Pb2ZrSnO6 (R3)

This crystal was modelled from PbHfO3 (R3c) by replacing Hf by Sn, then replacing 50% of the Sn by Zr in an ordered pattern.

How was it computed?
We optimised the atoms and lattice with plane-wave HSE06 in VASP, keeping the symmetry. For comparison we relaxed it with r2SCAN (VASP).

Computing times, on virtual CPUs of a shared Intel Xeon server
Method | k-points | One run
HSE06 (VASP) | 2×2×2 | 7 min on 2 CPUs
r2SCAN (VASP) | 5×5×5 | 5.8 min on 1 CPU
mBJ (VASP) | 5×5×5 | 4.5 min on 1 CPU
One run is the wall time to compute the 10-atom cell from scratch, at fixed geometry with those k-points, plus any analysis of its bands, orbitals and charges, which differs between methods. Semilocal runs correct the energies, forces and stresses of HSE06 (VASP) for a coarse k-mesh, and a single run's time leaves them out.

Spin-orbit coupling is left out of the properties listed below, though the crystal holds Pb. The HSE06 k-mesh is coarse, which can put its gap about 0.1 eV off.

Where are the atoms?
The crystal is trigonal (R3). Its primitive cell in JSON:
{"lattice_angstrom": [[2.9074, 1.6786, 4.7978], [-2.9074, 1.6786, 4.7978], [0.0, -3.3572, 4.7978]], "species": ["O", "O", "O", "O", "O", "O", "Zr", "Sn", "Pb", "Pb"], "fractional": [[0.0472, 0.4901, 0.558], [0.4901, 0.558, 0.0472], [0.558, 0.0472, 0.4901], [0.0646, 0.9898, 0.5467], [0.5467, 0.0646, 0.9898], [0.9898, 0.5467, 0.0646], [0.7694, 0.7694, 0.7694], [0.2716, 0.2716, 0.2716], [0.9965, 0.9965, 0.9965], [0.4993, 0.4993, 0.4993]]}

What does the calculation predict?
Method | Band gap (eV) | Formation energy (eV/atom) | Volume per atom (Å³) | Bulk modulus (GPa)
HSE06 | 4.14 | −2.025 | 14.05 | 107
r2SCAN | 3.38 | −2.206 | 14.07 | 120

In HSE06 the gap is direct; the valence edge is mainly O p and Pb s. The hybrid MN12-SX in the program VASP has no result, as it failed a test of convergence.

What is known of its stability?
At 0 K, PBEsol in the program VASP finds no imaginary vibration at the zone centre. Its HSE06 energy of mixing from PbSnO3 and PbZrO3 in the R3c structure is −16 meV/atom.